Relaxed structures: K2Zn3P2Br2

In K2Zn3P2Br2, every Br atom was replaced by Cl or I. Each began in the structure of K2Zn3P2Br2, and the atoms and the lattice relaxed within its symmetry.

K2Zn3P2Br2 (Ima2), relaxed in PBE (Quantum ESPRESSO):
{"group": "Ima2", "cell": {"a": 14.153, "b": 11.62, "c": 6.189}, "sites": [["Br", "8c", 0.1106, 0.6378, 0.0554], ["K", "4b", 0.25, 0.1167, 0.5128], ["K", "4b", 0.25, 0.6247, 0.5177], ["P", "8c", 0.1119, 0.1339, 0.029], ["Zn", "4a", 0, 0, 0.0466], ["Zn", "8c", 0.0375, 0.2328, 0.7521]]}

K2Zn3P2I2 (Ima2), held on the lattice of K2Zn3P2Br2, relaxed in PBE (Quantum ESPRESSO):
{"group": "Ima2", "cell": {"a": 14.154, "b": 11.616, "c": 6.192}, "sites": [["I", "8c", 0.1064, 0.6277, 0.0277], ["K", "4b", 0.25, 0.1286, 0.5279], ["K", "4b", 0.25, 0.615, 0.5278], ["P", "8c", 0.1159, 0.1299, 0.0277], ["Zn", "4a", 0, 0, 0.0275], ["Zn", "8c", 0.0441, 0.2499, 0.2779]]}
